Relaxed structures: Na2ScBiSb

Hydrostatic pressure was applied to Na2ScBiSb. The atoms and the lattice relaxed at each pressure.

Na2ScBiSb (P4/nmm), at 0.5 GPa, relaxed in PBEsol (GPAW):
{"group": "P4/nmm", "origin": 2, "cell": {"a": 4.211, "c": 16.718}, "sites": [["Bi", "2c", 0.25, 0.25, 0.1632], ["Na", "2a", 0.25, 0.75, 0], ["Na", "2c", 0.25, 0.25, 0.353], ["Sb", "2b", 0.25, 0.75, 0.5], ["Sc", "2c", 0.25, 0.25, 0.8199]]}

Na2ScBiSb (P4/nmm), at 1 GPa, relaxed in PBEsol (GPAW):
{"group": "P4/nmm", "origin": 2, "cell": {"a": 4.196, "c": 16.511}, "sites": [["Bi", "2c", 0.25, 0.25, 0.1626], ["Na", "2a", 0.25, 0.75, 0], ["Na", "2c", 0.25, 0.25, 0.3525], ["Sb", "2b", 0.25, 0.75, 0.5], ["Sc", "2c", 0.25, 0.25, 0.8182]]}

Na2ScBiSb (P4/nmm), at 1.5 GPa, relaxed in PBEsol (GPAW):
{"group": "P4/nmm", "origin": 2, "cell": {"a": 4.182, "c": 16.316}, "sites": [["Bi", "2c", 0.25, 0.25, 0.1621], ["Na", "2a", 0.25, 0.75, 0], ["Na", "2c", 0.25, 0.25, 0.3521], ["Sb", "2b", 0.25, 0.75, 0.5], ["Sc", "2c", 0.25, 0.25, 0.8163]]}

Na2ScBiSb (P4/nmm), at 2 GPa, relaxed in PBEsol (GPAW):
{"group": "P4/nmm", "origin": 2, "cell": {"a": 4.17, "c": 16.138}, "sites": [["Bi", "2c", 0.25, 0.25, 0.1615], ["Na", "2a", 0.25, 0.75, 0], ["Na", "2c", 0.25, 0.25, 0.3518], ["Sb", "2b", 0.25, 0.75, 0.5], ["Sc", "2c", 0.25, 0.25, 0.8147]]}
